Relaxed structures: BaMg2Ge2

The outermost plane of Mg on both faces of a (100) film of BaMg2Ge2 was replaced by Al, Zn or Cd. The film has 20 atoms in its cell. They relaxed, at the in-plane lattice that an earlier step gave it.

A (100) film of BaMg2Ge2, about 9 Å thick, relaxed in PBEsol:
20
Lattice="11.3507 0 0 0 4.6299 0 0 0 19.9347" pbc="T T F"
Mg 2.478 0 6.468
Mg 8.872 0 6.468
Ge 1.243 2.315 6.627
Ba 5.675 2.315 6.606
Ge 10.107 2.315 6.627
Ge 4.319 0 8.59
Ge 7.032 0 8.59
Ba 0 0 8.95
Mg 2.771 2.315 8.861
Mg 8.58 2.315 8.861
Ba 5.675 2.315 10.985
Mg 2.904 0 11.074
Mg 8.446 0 11.074
Ge 1.357 2.315 11.344
Ge 9.994 2.315 11.344
Ba 0 0 13.329
Ge 4.432 0 13.307
Ge 6.919 0 13.307
Mg 3.197 2.315 13.467
Mg 8.154 2.315 13.467

A (100) film of BaMg2Ge2, about 9 Å thick, with Al for the outermost Mg, relaxed in PBEsol:
20
Lattice="11.3507 0 0 0 4.6299 0 0 0 20.0145" pbc="T T F"
Ge 1.255 2.315 6.555
Ge 10.096 2.315 6.555
Ba 5.675 2.315 6.666
Al 2.377 0 6.846
Al 8.973 0 6.846
Ge 4.22 0 8.639
Ge 7.131 0 8.639
Mg 2.725 2.315 8.9
Mg 8.626 2.315 8.9
Ba 0 0 9.207
Ba 5.675 2.315 10.807
Mg 2.95 0 11.115
Mg 8.4 0 11.115
Ge 1.456 2.315 11.376
Ge 9.895 2.315 11.376
Al 3.298 2.315 13.168
Al 8.053 2.315 13.168
Ba 0 0 13.348
Ge 4.421 0 13.459
Ge 6.93 0 13.459

A (100) film of BaMg2Ge2, about 9 Å thick, with Zn for the outermost Mg, relaxed in PBEsol:
20
Lattice="11.3507 0 0 0 4.6299 0 0 0 20.0145" pbc="T T F"
Ge 1.274 2.315 6.596
Ba 5.675 2.315 6.639
Ge 10.076 2.315 6.596
Zn 2.392 0 6.821
Zn 8.959 0 6.821
Ge 4.295 0 8.618
Ge 7.056 0 8.618
Mg 2.751 2.315 8.894
Mg 8.599 2.315 8.894
Ba 0 0 9.069
Ba 5.675 2.315 10.945
Mg 2.924 0 11.12
Mg 8.427 0 11.12
Ge 1.38 2.315 11.396
Ge 9.97 2.315 11.396
Zn 3.283 2.315 13.194
Zn 8.067 2.315 13.194
Ba 0 0 13.376
Ge 4.401 0 13.418
Ge 6.95 0 13.418

A (100) film of BaMg2Ge2, about 9 Å thick, with Cd for the outermost Mg, relaxed in PBEsol:
20
Lattice="11.3507 0 0 0 4.6299 0 0 0 20.0145" pbc="T T F"
Cd 2.534 0 6.539
Cd 8.816 0 6.539
Ge 1.255 2.315 6.595
Ba 5.675 2.315 6.607
Ge 10.096 2.315 6.595
Ge 4.347 0 8.69
Ge 7.004 0 8.69
Mg 2.781 2.315 8.876
Mg 8.569 2.315 8.876
Ba 0 0 8.968
Ba 5.675 2.315 11.046
Mg 2.894 0 11.138
Mg 8.457 0 11.138
Ge 1.329 2.315 11.325
Ge 10.022 2.315 11.325
Ba 0 0 13.408
Ge 4.421 0 13.42
Ge 6.93 0 13.42
Cd 3.141 2.315 13.476
Cd 8.21 2.315 13.476
